Relaxed structures: VNi2Si3

The amount of Bi in VNi2Si3 was varied, by putting it in place of one Si atom (site 1 of 3) in cells of 24 and 12 atoms. In each cell the atoms and the lattice relaxed.

Bi substituting for Si (site 1 of 3) in VNi2Si3 (P-4m2), 8.33% Bi, spin-polarized, relaxed in PBEsol:
{"group": "I-4m2", "cell": {"a": 7.665, "c": 11.199}, "sites": [["Bi", "2a", 0, 0, 0], ["Ni", "8i", 0, 0.2528, 0.3724], ["Ni", "8i", 0, 0.2633, 0.8658], ["Si", "2b", 0, 0, 0.5], ["Si", "2c", 0, 0.5, 0.25], ["Si", "2d", 0, 0.5, 0.75], ["Si", "4e", 0, 0, 0.2612], ["Si", "4f", 0, 0.5, 0.5016], ["Si", "8h", 0.2499, 0.2501, 0.25], ["V", "8g", 0.2433, 0.2433, 0.5]]}

Bi substituting for Si (site 1 of 3) in VNi2Si3 (P-4m2), 8.33% Bi, spin-polarized, relaxed in r2SCAN (doubtful):
{"group": "I-4m2", "cell": {"a": 7.699, "c": 11.249}, "sites": [["Bi", "2a", 0, 0, 0], ["Ni", "8i", 0, 0.2527, 0.3702], ["Ni", "8i", 0, 0.2616, 0.8637], ["Si", "2b", 0, 0, 0.5], ["Si", "2c", 0, 0.5, 0.25], ["Si", "2d", 0, 0.5, 0.75], ["Si", "4e", 0, 0, 0.2608], ["Si", "4f", 0, 0.5, 0.5025], ["Si", "8h", 0.2499, 0.2501, 0.25], ["V", "8g", 0.2425, 0.2425, 0.5]]}

Bi substituting for Si (site 1 of 3) in VNi2Si3 (P-4m2), 16.7% Bi, spin-polarized, relaxed in PBEsol:
{"group": "I-42m", "cell": {"a": 5.494, "c": 11.365}, "sites": [["Bi", "2a", 0, 0, 0], ["Ni", "8i", 0.2367, 0.2367, 0.3658], ["Si", "2b", 0, 0, 0.5], ["Si", "4d", 0, 0.5, 0.25], ["Si", "4e", 0, 0, 0.2561], ["V", "4c", 0, 0.5, 0]]}

Bi substituting for Si (site 1 of 3) in VNi2Si3 (P-4m2), 16.7% Bi, spin-polarized, relaxed in r2SCAN (doubtful):
{"group": "I-42m", "cell": {"a": 5.529, "c": 11.431}, "sites": [["Bi", "2a", 0, 0, 0], ["Ni", "8i", 0.2375, 0.2375, 0.363], ["Si", "2b", 0, 0, 0.5], ["Si", "4d", 0, 0.5, 0.25], ["Si", "4e", 0, 0, 0.2559], ["V", "4c", 0, 0.5, 0]]}
